Relaxed structures: Cs2AgCuBr6

The amount of Ba in Cs2AgCuBr6 was varied, by putting it in place of one Cs atom in cells of 40 and 20 atoms. In each cell the atoms and the lattice relaxed.

Ba substituting for Cs in Cs2AgCuBr6 (I4/mmm), 12.5% Ba, spin-polarized, relaxed in r2SCAN:
{"group": "I-42m", "cell": {"a": 10.614, "c": 22.438}, "sites": [["Ag", "8i", 0.2485, 0.2485, 0.8742], ["Ba", "2b", 0, 0, 0.5], ["Br", "8i", 0.2354, 0.2354, 0.4879], ["Br", "8i", 0.2482, 0.2482, 0.7607], ["Br", "16j", 0.0216, 0.243, 0.6207], ["Br", "16j", 0.0249, 0.2529, 0.1231], ["Cs", "2a", 0, 0, 0], ["Cs", "4c", 0, 0.5, 0], ["Cs", "4d", 0, 0.5, 0.25], ["Cs", "4e", 0, 0, 0.2479], ["Cu", "8i", 0.2482, 0.2482, 0.623]]}

Ba substituting for Cs in Cs2AgCuBr6 (I4/mmm), 12.5% Ba, spin-polarized, relaxed in PBEsol:
{"group": "I-42m", "cell": {"a": 10.462, "c": 21.57}, "sites": [["Ag", "8i", 0.2478, 0.2478, 0.8739], ["Ba", "2b", 0, 0, 0.5], ["Br", "8i", 0.2375, 0.2375, 0.4913], ["Br", "8i", 0.2479, 0.2479, 0.7565], ["Br", "16j", 0.0167, 0.2399, 0.6198], ["Br", "16j", 0.0217, 0.2539, 0.1235], ["Cs", "2a", 0, 0, 0], ["Cs", "4c", 0, 0.5, 0], ["Cs", "4d", 0, 0.5, 0.25], ["Cs", "4e", 0, 0, 0.2473], ["Cu", "8i", 0.2474, 0.2474, 0.6233]]}

Ba substituting for Cs in Cs2AgCuBr6 (I4/mmm), 25% Ba, spin-polarized, relaxed in r2SCAN:
{"group": "P-4m2", "cell": {"a": 7.499, "c": 10.851}, "sites": [["Ag", "2g", 0, 0.5, 0.2442], ["Ba", "1d", 0, 0, 0.5], ["Br", "2g", 0, 0.5, 0.0036], ["Br", "2g", 0, 0.5, 0.4861], ["Br", "8l", 0.2273, 0.2603, 0.7366], ["Cs", "1a", 0, 0, 0], ["Cs", "1b", 0.5, 0.5, 0], ["Cs", "1c", 0.5, 0.5, 0.5], ["Cu", "2g", 0, 0.5, 0.7444]]}

Ba substituting for Cs in Cs2AgCuBr6 (I4/mmm), 25% Ba, spin-polarized, relaxed in PBEsol:
{"group": "P-4m2", "cell": {"a": 7.384, "c": 10.508}, "sites": [["Ag", "2g", 0, 0.5, 0.2448], ["Ba", "1d", 0, 0, 0.5], ["Br", "2g", 0, 0.5, 0.4989], ["Br", "2g", 0, 0.5, 0.9922], ["Br", "8l", 0.2318, 0.2512, 0.7356], ["Cs", "1a", 0, 0, 0], ["Cs", "1b", 0.5, 0.5, 0], ["Cs", "1c", 0.5, 0.5, 0.5], ["Cu", "2g", 0, 0.5, 0.7455]]}
